Computed properties of CdHg5S6 (C2)

CdHg5S6 was derived from CdHg5Te6 (C2; itself made from HgTe by substitution) by replacing Te by S.

The geometry is from PBE (GPAW, 550 eV cutoff) under symmetry constraints. Single-point runs followed with the hybrid HSE06@PBE (GPAW). Values from the machine-learned potential PET-OMat-S follow a separate relaxation.

Computing times, on virtual CPUs of a shared server
Method | k-points | One run
PBE (GPAW) | 7×4×7 | 6.9 min on 8 CPUs
r2SCAN+D4 (VASP) | 7×4×7 | not given
HSE06@PBE (GPAW) | 4×2×4 | 13 min on 8 CPUs
PET-OMat-S | n/a | under 1 s on 1 CPU
One run is the wall time to compute the 12-atom cell from scratch, at fixed geometry with those k-points, plus any analysis of its bands, orbitals and charges, which differs between methods.

Spin-orbit coupling is left out of the properties listed below, though the crystal holds Hg. The formation energy's elemental references include the S8 molecule. In PBE, the valence edge lies off the points of symmetry and was only roughly located, which at times puts the hole mass 10% or more off.

{"space_group": "C2 (No. 5)", "abc_angstrom": [20.19, 4.534, 7.095], "angles": [90, 105.81, 90], "sites": [["Cd", "2b", 0, 0.4812, 0.5], ["S", "4c", 0.0763, 0.133, 0.3349], ["S", "4c", 0.2502, 0.3008, 0.7487], ["S", "4c", 0.4227, 0.1334, 0.1692], ["Hg", "4c", 0.164, 0.4669, 0.2983], ["Hg", "2a", 0, 0.0217, 0], ["Hg", "4c", 0.3352, 0.4645, 0.2035]]}

Band gap (eV): PBE gives 1.28, HSE06@PBE gives 2.07
Formation energy (eV/atom): PBE gives −0.231, PET-OMat-S gives −0.195
Volume per atom (Å³): PBE gives 26.04, PET-OMat-S gives 26.17
Bulk modulus (GPa): PET-OMat-S gives 14
Harmonic-mean electron mass (m_e): PBE gives 0.468
Harmonic-mean hole mass (m_e): PBE gives 1.63

In PBE the gap is nearly direct; the valence edge is mainly S p. Local-orbital LDA in the program SIESTA disagrees on the volume per atom, giving 20.85 Å³. The force field Stillinger-Weber has no result, as it relaxes the crystal to another structure.

At 0 K, PET-OMat-S finds no imaginary vibration in a supercell of 48 atoms.